Computed properties of Ti2Au2Al3Ga (Fmmm)

Ti2Au2Al3Ga was built from TiAuAl2 (P4/mmm) by replacing 25% of the Al by Ga in an ordered pattern.

How was it computed?
VASP relaxed the cell in r2SCAN, with PBE PAW potentials (Al, Ti_sv, Ga_d, Au), a 450 eV cutoff, Gaussian smearing of 0.1 eV. A copy was also relaxed with the machine-learned potential PET-MAD-S 1.6.

Computing times, on virtual CPUs of a shared Intel Xeon server
Method | k-points | One run
r2SCAN (VASP) | 9×9×9 | not given
r2SCAN (GPAW) | 9×9×9 | 3.1 min on 8 CPUs
MS0 (VASP) | 9×9×9 | not given
PET-MAD-S 1.6 | n/a | under 1 s on 1 CPU
One run is the wall time to compute the 8-atom cell from scratch, at fixed geometry with those k-points, plus any analysis of its bands, orbitals and charges, which differs between methods.

The density of states is a broadened average over interpolated bands, and can be 20% or more from the value at the Fermi level itself. The k-mesh alone can make changes of about 3% in the density of states, so its trend here is hardly resolved.

What does the calculation predict?
Formation energy (eV/atom): r2SCAN gives −0.520, PET-MAD-S 1.6 gives −0.506
Volume per atom (Å³): r2SCAN gives 15.73, PET-MAD-S 1.6 gives 15.63
Bulk modulus (GPa): PET-MAD-S 1.6 gives 115
Density of states within 0.4 eV of E_F (states/eV per atom): r2SCAN gives 0.45

It has no band gap in r2SCAN, and the states at the Fermi level are mainly Ti d. RPA@r2SCAN in the program VASP has no result, as it didn't converge within the allowed steps.

What is known of its stability?
At 0 K, PET-MAD-S 1.6 finds no imaginary vibration in a supercell of 64 atoms.

Where are the atoms?
The crystal is orthorhombic (Fmmm). Its primitive cell in POSCAR format:
Ti2Au2Al3Ga
1.0
4.0891 0 3.8404
0 4.0067 3.8404
-4.0891 0 3.8404
Ga Al Ti Au
1 3 2 2
Direct
0 0.5 0
0.5 0.5 0.5
0.5 0 0
0 0 0.5
0 0 0
0.5 0 0.5
0 0.5 0.5
0.5 0.5 0